MoZrTiSe6 (Cm)

MoZrTiSe6 was derived from HfZrTiSe6 (Cm; itself made from HfSe2 by substitution) by replacing Hf by Mo.

The geometry is from r2SCAN+rVV10 (VASP, 450 eV cutoff) under symmetry constraints. Values from rev-vdW-DF2 (VASP) follow a separate relaxation.

Computing times, on virtual CPUs of a shared Intel Xeon server
Method | k-points | One run
r2SCAN+rVV10 (VASP) | 9×5×9 | not given
rev-vdW-DF2 (VASP) | 9×5×9 | not given
HSE06 (VASP) | 5×3×5 | not given
PBEsol+DMFT (w2dynamics) | 10×6×10 | 14 min on 16 CPUs
One run is the wall time to compute the 9-atom cell from scratch, at fixed geometry with those k-points, plus any analysis of its bands, orbitals and charges, which differs between methods. DMFT's k-points and times are for primitive cells, which can have fewer atoms, and one run covers its bands and all the iterations of its loop.

A machine-learned potential finds that this structure, once disturbed, distorts and gains at least 25 meV per atom. The density of states is a broadened average over interpolated bands, and can be 20% or more from the value at the Fermi level itself.

The crystal is monoclinic (Cm). Its primitive cell in extended XYZ format, in Å:
9
Lattice="0 3.5371 0 -0.0083 0 6.1615 9.2223 -1.7686 0.0008" pbc="T T T"
Ti 2.959 1.769 6.152
Se 8.308 0 1.614
Se 7.267 1.769 4.504
Se 5.03 1.769 1.603
Se 3.987 0 4.617
Se 2.044 0 1.584
Se 1.002 1.769 4.565
Zr 6.198 0 0.002
Mo 0.062 0 0.009

Property | Method and value
Formation energy (eV/atom) | r2SCAN+rVV10 gives −1.068, rev-vdW-DF2 gives −0.947
Volume per atom (Å³) | r2SCAN+rVV10 gives 22.33, rev-vdW-DF2 gives 21.78
Density of states at E_F (states/eV per atom) | r2SCAN+rVV10 gives 0.56, rev-vdW-DF2 gives 0.58

It has no band gap in r2SCAN+rVV10, and the states at the Fermi level are mainly Mo d and Se p. Dynamical mean-field theory (PBEsol+DMFT in w2dynamics; U = 3.2 eV and J = 0.53 eV on Mo d; U = 3.7 eV and J = 0.57 eV on Ti d; a static U of 3 eV on Se p) describes the paramagnet at 600 K. Such results depend on U and J, and some true Mott insulators stay metals. The paramagnet is a metal whose quasiparticles are damped, so its mass enhancement is rough. It has a mass enhancement of 1.4 and no large unscreened d moment.